Crystal record: Fe3HgC (Pm-3m)

The starting structure is that of Mn3ZnC (Pm-3m), with Zn replaced by Hg and Mn replaced by Fe.

PBE: plane-wave DFT (VASP), gave the structure
PET-OMat-S: machine-learned potential, relaxed for itself
LAK: meta-GGA DFT (VASP), relaxed for itself
LDA: plane-wave DFT (Quantum ESPRESSO), relaxed for itself

Computing times, on virtual CPUs of a shared server
Method | k-points | One run
PBE (VASP) | 9×9×9 | not given
LDA (Quantum ESPRESSO) | 9×9×9 | 2.2 min on 2 CPUs
LAK (VASP) | 9×9×9 | not given
PET-OMat-S | n/a | under 1 s on 1 CPU
One run is the wall time to compute the 5-atom cell from scratch, at fixed geometry with those k-points, plus any analysis of its bands, orbitals and charges, which differs between methods.

The density of states is a broadened average over interpolated bands, and can be 20% or more from the value at the Fermi level itself. The formation energy's elemental references include diamond-cubic C. Bulk Fe3HgC was computed with parallel spins. At its relaxed geometry under PBE, the lower of two antiparallel starts ends about 35 meV per magnetic atom higher, and no other order was tried.

data_Fe3HgC
_symmetry_space_group_name_H-M 'Pm-3m'
_symmetry_Int_Tables_number 221
_cell_length_a 3.928
_cell_length_b 3.928
_cell_length_c 3.928
_cell_angle_alpha 90
_cell_angle_beta 90
_cell_angle_gamma 90
loop_
_atom_site_label
_atom_site_fract_x
_atom_site_fract_y
_atom_site_fract_z
C1 0.5 0.5 0.5
Fe1 0 0.5 0.5
Hg1 0 0 0

At 0 K, PBE finds no imaginary vibration at the zone centre. In PBE it is unstable against its elements.

Property | PBE | PET-OMat-S | LAK | LDA
Formation energy (eV/atom) | 0.200 | 0.192 | n/a | n/a
Spin moment per atom (μB) | 1.28 | n/a | 1.68 | 0.83
Volume per atom (Å³) | 12.12 | 11.84 | n/a | n/a
Bulk modulus (GPa) | 162 | 171 | n/a | n/a
Density of states at E_F (states/eV per atom) | 1.19 | n/a | 0.63 | 0.76
Shear modulus (GPa) | 52 | 65 | n/a | n/a

It has no band gap in PBE, and the states at the Fermi level are mainly Fe d.